Relaxed structures: TiSi

The outermost plane of Ti on both faces of a (010) film of TiSi was replaced by Zr, Hf or Ta. The film has 8 atoms in its cell. They relaxed, at the in-plane lattice that an earlier step gave it.

A (010) film of TiSi, about 8 Å thick, with Ta for the outermost Ti, relaxed in PBE (VASP):
8
Lattice="3.6421 0 0 0 3.8002 0 0 0 19.3017" pbc="T T F"
Ta 1.821 0 6.378
Si 0 1.9 6.441
Ti 0 0 8.476
Si 1.821 1.9 8.613
Si 0 1.9 10.689
Ti 1.821 0 10.826
Ta 0 0 12.924
Si 1.821 1.9 12.861
